Crystal record: Hf4ZrTiN4O6 (Cm)

Hf4ZrTiN4O6 was derived from Hf2TiN2O3 (Amm2; itself made from Hf3N2O3 by substitution) by replacing 50% of the Ti by Zr in an ordered pattern.

r2SCAN: meta-GGA DFT (VASP), gave the structure
HSE06: hybrid DFT (VASP), at the r2SCAN geometry
PBEsol: plane-wave DFT (GPAW), relaxed for itself

Computing times, on virtual CPUs of a shared Intel Xeon server
Method | k-points | One run
r2SCAN (VASP) | 3×7×7 | not given
r2SCAN (GPAW) | 3×7×7 | 43 min on 8 CPUs
PBEsol (GPAW) | 3×7×7 | 9 min on 8 CPUs
TASK (VASP) | 3×7×7 | not given
HSE06 (VASP) | 2×4×4 | not given
PBEsol+DMFT (w2dynamics) | 10×10×4 | not given
One run is the wall time to compute the 16-atom cell from scratch, at fixed geometry with those k-points, plus any analysis of its bands, orbitals and charges, which differs between methods. DMFT's k-points and times are for primitive cells, which can have fewer atoms, and one run covers its bands and all the iterations of its loop.

Monoclinic, Cm (No. 8), with a = 10.382 Å, b = 3.985 Å, c = 10.467 Å, β = 90.6°
N 2a (0.6921, 0, 0.8243), 2a (0.7003, 0, 0.1675), 2a (0.2977, 0, 0.6790), 2a (0.3004, 0, 0.3314)
O 2a (0.7536, 0, 0.5035), 2a (0.9527, 0, 0.1352), 2a (0.9621, 0, 0.8667), 2a (0.2491, 0, 0.9933), 2a (0.0429, 0, 0.3695), 2a (0.0461, 0, 0.6382)
Zr 2a (0.1428, 0, 0.1882)
Ti 2a (0.1472, 0, 0.8000)
Hf 2a (0.8083, 0, 0.9953), 2a (0.8561, 0, 0.3082), 2a (0.8575, 0, 0.6982), 2a (0.1912, 0, 0.5014)

Property | r2SCAN | HSE06 | PBEsol
Band gap (eV) | 2.54 | 3.42 | 2.17
Formation energy (eV/atom) | −2.979 | n/a | −2.682
Volume per atom (Å³) | 13.53 | n/a | 13.52
Harmonic-mean electron mass (m_e) | 1.656 | n/a | n/a

In r2SCAN the gap is indirect; the valence edge is mainly N p and O p; the conduction edge is mainly Ti d. Dynamical mean-field theory (PBEsol+DMFT in w2dynamics; U = 4.6 eV and J = 0.57 eV on Ti d; a static U of 6 eV on N p and 8 eV on O p) describes the paramagnet at 600 K. Such results depend on U and J, and a gap is typically 0.6 eV off. The paramagnet is an insulator, whose states are 2% Ti d just below the gap and 84% just above. It has a gap of about 3.0 eV and no large unscreened d moment.

At 0 K, the machine-learned potential MACE-MPA-0+D3(BJ) finds it unstable, with imaginary vibration at the zone centre (down to 85i cm⁻¹). Its r2SCAN energy of mixing from Hf2TiN2O3 and Hf2ZrN2O3 in the Amm2 structure is +4 meV/atom.